Relaxed structures: FeCo2Ni3

Biaxial strain was applied to FeCo2Ni3 in the (001) plane. Positive strain is tensile. Indices refer to the conventional cell of the ordered crystal (P2/m). On the tetragonal axes of the simpler crystal in which Fe and Co aren't told apart, (001) is of the type {101}. The atoms and the rest of the lattice relaxed, so that the only stress is the imposed one.

FeCo2Ni3 (P2/m), +0.5% biaxial strain in the (001) plane, spin-polarized, relaxed in LDA (VASP):
{"group": "P2/m", "cell": {"a": 4.273, "b": 2.421, "c": 5.936, "beta": 91.62}, "sites": [["Co", "2n", 0.1646, 0.5, 0.6673], ["Fe", "1e", 0.5, 0.5, 0], ["Ni", "1a", 0, 0, 0], ["Ni", "2m", 0.3338, 0, 0.3345]]}

FeCo2Ni3 (P2/m), +1% biaxial strain in the (001) plane, spin-polarized, relaxed in LDA (VASP):
{"group": "P2/m", "cell": {"a": 4.294, "b": 2.433, "c": 5.919, "beta": 91.61}, "sites": [["Co", "2n", 0.1644, 0.5, 0.6673], ["Fe", "1e", 0.5, 0.5, 0], ["Ni", "1a", 0, 0, 0], ["Ni", "2m", 0.3338, 0, 0.3345]]}

FeCo2Ni3 (P2/m), +1.5% biaxial strain in the (001) plane, spin-polarized, relaxed in LDA (VASP):
{"group": "P2/m", "cell": {"a": 4.316, "b": 2.445, "c": 5.903, "beta": 91.6}, "sites": [["Co", "2n", 0.1642, 0.5, 0.6673], ["Fe", "1e", 0.5, 0.5, 0], ["Ni", "1a", 0, 0, 0], ["Ni", "2m", 0.3339, 0, 0.3345]]}

FeCo2Ni3 (P2/m), +1.5% biaxial strain in the (001) plane, other dimensions held, spin-polarized, relaxed in LDA (VASP):
{"group": "P2/m", "cell": {"a": 4.316, "b": 2.445, "c": 5.953, "beta": 91.65}, "sites": [["Co", "2n", 0.1642, 0.5, 0.6673], ["Fe", "1e", 0.5, 0.5, 0], ["Ni", "1a", 0, 0, 0], ["Ni", "2m", 0.3339, 0, 0.3345]]}
